Relaxed structures: AgCuO2

In AgCuO2, every O atom was replaced by S or Se. Each began in the structure of AgCuO2, and the atoms and the lattice relaxed within its symmetry.

AgCuO2 (P21/c), relaxed in PBEsol (VASP) (doubtful: two programs disagree under PBEsol):
{"group": "P2_1/c", "cell": {"a": 5.785, "b": 3.255, "c": 5.118, "beta": 109.15}, "sites": [["Ag", "2a", 0, 0, 0], ["Cu", "2d", 0.5, 0, 0.5], ["O", "4e", 0.3123, 0.1567, 0.7188]]}

AgCuS2 (P21/c), relaxed in r2SCAN (VASP) (doubtful: two programs disagree under PBEsol):
{"group": "P2_1/c", "cell": {"a": 5.965, "b": 4.145, "c": 6.025, "beta": 105.36}, "sites": [["Ag", "2a", 0, 0, 0], ["Cu", "2d", 0.5, 0, 0.5], ["S", "4e", 0.2794, 0.1422, 0.7543]]}

AgCuS2 (P21/c), relaxed in PBEsol (VASP) (doubtful: two programs disagree under PBEsol):
{"group": "P2_1/c", "cell": {"a": 5.928, "b": 4.084, "c": 5.92, "beta": 106.33}, "sites": [["Ag", "2a", 0, 0, 0], ["Cu", "2d", 0.5, 0, 0.5], ["S", "4e", 0.2778, 0.1335, 0.7555]]}

AgCuSe2 (P21/c), relaxed in PBEsol (VASP) (doubtful: two programs disagree under PBEsol):
{"group": "P2_1/c", "cell": {"a": 6.311, "b": 4.189, "c": 6.171, "beta": 107.49}, "sites": [["Ag", "2a", 0, 0, 0], ["Cu", "2d", 0.5, 0, 0.5], ["Se", "4e", 0.2759, 0.1183, 0.7557]]}
